Mg6SnPbO2 (Fm-3m)

This crystal was derived from Ca3PbO (Pm-3m) by replacing 50% of the Pb by Sn in an ordered pattern, then replacing Ca by Ba, then replacing Ba by Mg.

Method
We optimised the atoms and lattice with plane-wave PBE in Quantum ESPRESSO, keeping the symmetry. For comparison we relaxed it with the machine-learned potential SevenNet-0.

Computing times, on virtual CPUs of a shared server
Method | k-points | One run
PBE (Quantum ESPRESSO) | 6×6×6 | 87 s on 6 CPUs
SevenNet-0 | n/a | 1.3 s on 1 CPU
One run is the wall time to compute the 10-atom cell from scratch, at fixed geometry with those k-points, plus any analysis of its bands, orbitals and charges, which differs between methods.

The density of states is a broadened average over interpolated bands, and can be 20% or more from the value at the Fermi level itself.

Properties
Property | Method and value
Formation energy (eV/atom) | PBE gives −0.986, SevenNet-0 gives −0.870
Volume per atom (Å³) | PBE gives 17.17, SevenNet-0 gives 17.27
Bulk modulus (GPa) | SevenNet-0 gives 46
Density of states at E_F (states/eV per atom) | PBE gives 0.14

It has no band gap in PBE.

Stability
At 0 K, SevenNet-0 finds it unstable, with imaginary vibration at the zone centre (down to 218i cm⁻¹).

Structure
data_Mg6SnPbO2
_symmetry_space_group_name_H-M 'Fm-3m'
_symmetry_Int_Tables_number 225
_cell_length_a 8.823
_cell_length_b 8.823
_cell_length_c 8.823
_cell_angle_alpha 90
_cell_angle_beta 90
_cell_angle_gamma 90
loop_
_atom_site_label
_atom_site_fract_x
_atom_site_fract_y
_atom_site_fract_z
O1 0.25 0.25 0.25
Mg1 0 0.25 0.25
Sn1 0 0 0
Pb1 0 0 0.5